Crystal record: Mg4Li3Ge (R-3m)

Mg4Li3Ge was derived from Mg4Ag3Ge (R-3m) by replacing Ag by Li.

Method
We optimised the atoms and lattice with plane-wave r2SCAN in VASP, keeping the symmetry. For comparison we relaxed it with the machine-learned potential PET-MAD-S 1.6 and rMS-RPBEl (VASP).

Computing times, on virtual CPUs of a shared Intel Xeon server
Method | k-points | One run
r2SCAN (VASP) | 10×10×10 | 4.5 min on 2 CPUs
SCAN (VASP) | 10×10×10 | 37 min on 1 CPU
rMS-RPBEl (VASP) | 10×10×10 | 3.9 min on 2 CPUs
HSE06 (VASP) | 8×8×8 | 9.9 min on 16 CPUs
PET-MAD-S 1.6 | n/a | under 1 s on 1 CPU
One run is the wall time to compute the 8-atom cell from scratch, at fixed geometry with those k-points, plus any analysis of its bands, orbitals and charges, which differs between methods. HSE06 (VASP) takes its exact exchange from every second k-point along each axis.

rMS-RPBEl is a regularised meta-GGA “made simple”, meant for molecules on metals. The density of states is a broadened average over interpolated bands, and can be 20% or more from the value at the Fermi level itself.

Structure
The crystal is trigonal, R-3m (No. 166, hexagonal axes), with a = 4.691 Å, c = 23.688 Å. Its sites are Mg 6c (0, 0, 0.1227), 6c (0, 0, 0.3743); Ge 3b (0, 0, 1/2); Li 3a (0, 0, 0), 6c (0, 0, 0.2518).

Stability
At 0 K, PET-MAD-S 1.6 finds no imaginary vibration in a supercell of 64 atoms.

Properties
Method | Formation energy (eV/atom) | Volume per atom (Å³) | Bulk modulus (GPa) | Density of states at E_F (states/eV per atom)
r2SCAN | −0.110 | 18.81 | n/a | 0.32
PET-MAD-S 1.6 | −0.095 | 19.08 | 33 | n/a
rMS-RPBEl | −0.094 | 19.81 | n/a | 0.37

It has no band gap in r2SCAN. It has none in HSE06 either.